Relaxed structures: AlB2

Superlattices of AlB2 and MgB2 were built with (0001) interfaces. Each has n planes of Al and then n of Mg, and n was varied. Each stands free: its atoms and lattice relaxed, so the two kinds of layer share one in-plane lattice. The two pure crystals are given unstrained, in the same structure.

MgAlB4 (P6/mmm), 1 + 1 superlattice, relaxed in r2SCAN (our DFT code):
{"group": "P6/mmm", "cell": {"a": 3.031, "c": 6.714}, "sites": [["Al", "1b", 0, 0, 0.5], ["B", "4h", "1/3", "2/3", 0.266], ["Mg", "1a", 0, 0, 0]]}

MgAlB4 (P6/mmm), 1 + 1 superlattice, relaxed in OFR2 (VASP):
{"group": "P6/mmm", "cell": {"a": 3.038, "c": 6.715}, "sites": [["Al", "1b", 0, 0, 0.5], ["B", "4h", "1/3", "2/3", 0.265], ["Mg", "1a", 0, 0, 0]]}

MgAlB4 (P6/mmm), 1 + 1 superlattice, relaxed in HSE06 (our DFT code):
{"group": "P6/mmm", "cell": {"a": 3.026, "c": 6.723}, "sites": [["Al", "1b", 0, 0, 0.5], ["B", "4h", "1/3", "2/3", 0.2661], ["Mg", "1a", 0, 0, 0]]}

MgAlB4 (P6/mmm), 2 + 2 superlattice, relaxed in r2SCAN (our DFT code):
{"group": "P6/mmm", "cell": {"a": 3.029, "c": 13.479}, "sites": [["Al", "2e", 0, 0, 0.376], ["B", "2c", "1/3", "2/3", 0], ["B", "2d", "1/3", "2/3", 0.5], ["B", "4h", "1/3", "2/3", 0.2628], ["Mg", "2e", 0, 0, 0.1271]]}

MgAlB4 (P6/mmm), 2 + 2 superlattice, relaxed in OFR2 (VASP):
{"group": "P6/mmm", "cell": {"a": 3.037, "c": 13.478}, "sites": [["Al", "2e", 0, 0, 0.3755], ["B", "2c", "1/3", "2/3", 0], ["B", "2d", "1/3", "2/3", 0.5], ["B", "4h", "1/3", "2/3", 0.2617], ["Mg", "2e", 0, 0, 0.1267]]}

MgAlB4 (P6/mmm), 2 + 2 superlattice, relaxed in HSE06 (our DFT code):
{"group": "P6/mmm", "cell": {"a": 3.024, "c": 13.512}, "sites": [["Al", "2e", 0, 0, 0.3762], ["B", "2c", "1/3", "2/3", 0], ["B", "2d", "1/3", "2/3", 0.5], ["B", "4h", "1/3", "2/3", 0.2631], ["Mg", "2e", 0, 0, 0.1266]]}

MgB2 (P6/mmm), relaxed in HSE06 (our DFT code):
{"group": "P6/mmm", "cell": {"a": 3.067, "c": 3.506}, "sites": [["B", "2d", "1/3", "2/3", 0.5], ["Mg", "1a", 0, 0, 0]]}
